Relaxed structures: MgGeO3

Hydrostatic pressure was applied to MgGeO3. The atoms and the lattice relaxed at each pressure.

MgGeO3 (R-3), at 4 GPa, relaxed in PBEsol (VASP):
{"group": "R-3", "cell": {"a": 4.932, "c": 13.628}, "sites": [["Ge", "6c", 0, 0, 0.153], ["Mg", "6c", 0, 0, 0.3584], ["O", "18f", 0.0186, 0.6427, 0.4218]]}

MgGeO3 (R-3), at 4 GPa, relaxed in LDA (Quantum ESPRESSO):
{"group": "R-3", "cell": {"a": 4.891, "c": 13.491}, "sites": [["Ge", "6c", 0, 0, 0.1528], ["Mg", "6c", 0, 0, 0.3581], ["O", "18f", 0.0189, 0.3755, 0.4216]]}

MgGeO3 (R-3), at 8 GPa, relaxed in PBEsol (VASP):
{"group": "R-3", "cell": {"a": 4.905, "c": 13.51}, "sites": [["Ge", "6c", 0, 0, 0.1527], ["Mg", "6c", 0, 0, 0.3582], ["O", "18f", 0.0188, 0.6434, 0.4214]]}

MgGeO3 (R-3), at 8 GPa, relaxed in LDA (Quantum ESPRESSO):
{"group": "R-3", "cell": {"a": 4.865, "c": 13.381}, "sites": [["Ge", "6c", 0, 0, 0.1525], ["Mg", "6c", 0, 0, 0.3579], ["O", "18f", 0.019, 0.375, 0.4213]]}

MgGeO3 (R-3), at 12 GPa, relaxed in PBEsol (VASP):
{"group": "R-3", "cell": {"a": 4.88, "c": 13.401}, "sites": [["Ge", "6c", 0, 0, 0.1524], ["Mg", "6c", 0, 0, 0.3581], ["O", "18f", 0.0189, 0.375, 0.4211]]}

MgGeO3 (R-3), at 12 GPa, relaxed in LDA (Quantum ESPRESSO):
{"group": "R-3", "cell": {"a": 4.842, "c": 13.279}, "sites": [["Ge", "6c", 0, 0, 0.1522], ["Mg", "6c", 0, 0, 0.3578], ["O", "18f", 0.0192, 0.6447, 0.421]]}
